Computed properties of Ag2InBr5 (Cmcm)

Ag2InBr5 was built from Ag2InF5 (Cmcm) by replacing F by Br.

PBEsol: plane-wave DFT (GPAW), gave the structure
HSE06: hybrid DFT (VASP), at the PBEsol geometry
SevenNet-0: machine-learned potential, relaxed for itself

Computing times, on virtual CPUs of a shared Intel Xeon server
Method | k-points | One run
PBEsol (GPAW) | 5×5×2 | 4.9 min on 8 CPUs
r2SCAN (VASP) | 5×5×2 | not given
HSE06 (VASP) | 3×3×1 | not given
SevenNet-0 | n/a | under 1 s on 1 CPU
One run is the wall time to compute the 16-atom cell from scratch, at fixed geometry with those k-points, plus any analysis of its bands, orbitals and charges, which differs between methods.

An atom moved by 0.9 Å as the cell relaxed, so its bonds may not be those that it was built with. The cell's proportions changed by 24% as it relaxed. A machine-learned potential finds that this structure, once disturbed, distorts and gains at least 16 meV per atom. The formation energy's elemental references include the Br2 molecule.

data_Ag2InBr5
_symmetry_space_group_name_H-M 'Cmcm'
_symmetry_Int_Tables_number 63
_cell_length_a 5.629
_cell_length_b 13.338
_cell_length_c 12.912
_cell_angle_alpha 90
_cell_angle_beta 90
_cell_angle_gamma 90
loop_
_atom_site_label
_atom_site_fract_x
_atom_site_fract_y
_atom_site_fract_z
Br1 0 0.7377 0.25
Br2 0 0.0581 0.1144
Br3 0 0.3336 0.0931
Ag1 0 0.162 0.5617
In1 0 0.2033 0.25

In has 6 Br at 2.61 to 2.85 Å; Ag has 6 Br at 2.66 to 3.04 Å.

Property | Method and value
Band gap (eV) | PBEsol gives 0.52, HSE06 gives 1.70
Formation energy (eV/atom) | PBEsol gives −0.644, SevenNet-0 gives −0.678
Volume per atom (Å³) | PBEsol gives 30.30, SevenNet-0 gives 34.51
Harmonic-mean electron mass (m_e) | PBEsol gives 0.318
Harmonic-mean hole mass (m_e) | PBEsol gives 0.71

In PBEsol the gap is indirect; the valence edge is mainly Br p and Ag d; the conduction edge is mainly Br p and In s. The hybrid M06 in the program VASP has no result, as it failed a test of convergence.

At 0 K, SevenNet-0 finds a vibration that is very soft or unstable.